Relaxed structures: Hf3TiN4

Biaxial strain was applied to Hf3TiN4 in the (100) plane. Positive strain is tensile. Indices refer to the conventional cell of the ordered crystal (P21/m). On the cubic axes of the simpler crystal in which Ti and Hf aren't told apart, (100) is of the type {110}. The atoms and the rest of the lattice relaxed, so that the only stress is the imposed one.

Hf3TiN4 (P21/m), relaxed in PBEsol (VASP):
{"group": "P2_1/m", "cell": {"a": 6.257, "b": 3.139, "c": 8.873, "beta": 90.15}, "sites": [["Hf", "2e", 0.1216, 0.25, 0.3699], ["Hf", "2e", 0.3687, 0.75, 0.1206], ["Hf", "2e", 0.3729, 0.75, 0.629], ["N", "2e", 0.1191, 0.25, 0.1211], ["N", "2e", 0.1258, 0.25, 0.6279], ["N", "2e", 0.372, 0.75, 0.8756], ["N", "2e", 0.3746, 0.75, 0.3738], ["Ti", "2e", 0.119, 0.25, 0.8808]]}

Hf3TiN4 (P21/m), relaxed in r2SCAN (VASP):
{"group": "P2_1/m", "cell": {"a": 6.294, "b": 3.158, "c": 8.924, "beta": 90.16}, "sites": [["Hf", "2e", 0.1213, 0.25, 0.3696], ["Hf", "2e", 0.368, 0.75, 0.1201], ["Hf", "2e", 0.3727, 0.75, 0.6294], ["N", "2e", 0.1214, 0.25, 0.1222], ["N", "2e", 0.126, 0.25, 0.6269], ["N", "2e", 0.3742, 0.75, 0.8756], ["N", "2e", 0.3748, 0.75, 0.3738], ["Ti", "2e", 0.1178, 0.25, 0.8814]]}

Hf3TiN4 (P21/m), -2.4% biaxial strain in the (100) plane, relaxed in PBEsol (VASP):
{"group": "P2_1/m", "cell": {"a": 6.373, "b": 3.064, "c": 8.66, "beta": 90.12}, "sites": [["Hf", "2e", 0.1211, 0.25, 0.3708], ["Hf", "2e", 0.3681, 0.75, 0.1211], ["Hf", "2e", 0.3723, 0.75, 0.6286], ["N", "2e", 0.1183, 0.25, 0.1202], ["N", "2e", 0.1258, 0.25, 0.629], ["N", "2e", 0.3716, 0.75, 0.8754], ["N", "2e", 0.3747, 0.75, 0.3741], ["Ti", "2e", 0.1182, 0.25, 0.8794]]}

Hf3TiN4 (P21/m), -1.2% biaxial strain in the (100) plane, relaxed in PBEsol (VASP):
{"group": "P2_1/m", "cell": {"a": 6.313, "b": 3.102, "c": 8.767, "beta": 90.14}, "sites": [["Hf", "2e", 0.1214, 0.25, 0.3703], ["Hf", "2e", 0.3685, 0.75, 0.1208], ["Hf", "2e", 0.3727, 0.75, 0.6288], ["N", "2e", 0.1187, 0.25, 0.1207], ["N", "2e", 0.1258, 0.25, 0.6284], ["N", "2e", 0.3718, 0.75, 0.8755], ["N", "2e", 0.3746, 0.75, 0.374], ["Ti", "2e", 0.1188, 0.25, 0.8801]]}

Hf3TiN4 (P21/m), +1.2% biaxial strain in the (100) plane, relaxed in PBEsol (VASP):
{"group": "P2_1/m", "cell": {"a": 6.206, "b": 3.177, "c": 8.98, "beta": 90.17}, "sites": [["Hf", "2e", 0.1218, 0.25, 0.3695], ["Hf", "2e", 0.3691, 0.75, 0.1203], ["Hf", "2e", 0.3731, 0.75, 0.6292], ["N", "2e", 0.1194, 0.25, 0.1215], ["N", "2e", 0.1257, 0.25, 0.6274], ["N", "2e", 0.3721, 0.75, 0.8758], ["N", "2e", 0.3745, 0.75, 0.3736], ["Ti", "2e", 0.1193, 0.25, 0.8815]]}

Hf3TiN4 (P21/m), +2.4% biaxial strain in the (100) plane, relaxed in PBEsol (VASP):
{"group": "P2_1/m", "cell": {"a": 6.16, "b": 3.215, "c": 9.086, "beta": 90.17}, "sites": [["Hf", "2e", 0.122, 0.25, 0.3691], ["Hf", "2e", 0.3696, 0.75, 0.12], ["Hf", "2e", 0.3733, 0.75, 0.6295], ["N", "2e", 0.1197, 0.25, 0.122], ["N", "2e", 0.1255, 0.25, 0.6268], ["N", "2e", 0.3721, 0.75, 0.8759], ["N", "2e", 0.3745, 0.75, 0.3734], ["Ti", "2e", 0.1198, 0.25, 0.8823]]}

Hf3TiN4 (P21/m), +2.4% biaxial strain in the (100) plane, relaxed in r2SCAN (VASP):
{"group": "P2_1/m", "cell": {"a": 6.198, "b": 3.233, "c": 9.138, "beta": 90.16}, "sites": [["Hf", "2e", 0.1218, 0.25, 0.3685], ["Hf", "2e", 0.369, 0.75, 0.1193], ["Hf", "2e", 0.373, 0.75, 0.6302], ["N", "2e", 0.1219, 0.25, 0.1233], ["N", "2e", 0.1257, 0.25, 0.6257], ["N", "2e", 0.374, 0.75, 0.8758], ["N", "2e", 0.3746, 0.75, 0.3734], ["Ti", "2e", 0.1186, 0.25, 0.8834]]}

Hf3TiN4 (P21/m), +2.4% biaxial strain in the (100) plane, other dimensions held, relaxed in PBEsol (VASP):
{"group": "P2_1/m", "cell": {"a": 6.257, "b": 3.215, "c": 9.086, "beta": 90.16}, "sites": [["Hf", "2e", 0.1217, 0.25, 0.369], ["Hf", "2e", 0.3688, 0.75, 0.1198], ["Hf", "2e", 0.3731, 0.75, 0.6297], ["N", "2e", 0.1205, 0.25, 0.122], ["N", "2e", 0.1256, 0.25, 0.6268], ["N", "2e", 0.3732, 0.75, 0.8759], ["N", "2e", 0.3746, 0.75, 0.3733], ["Ti", "2e", 0.1184, 0.25, 0.8825]]}
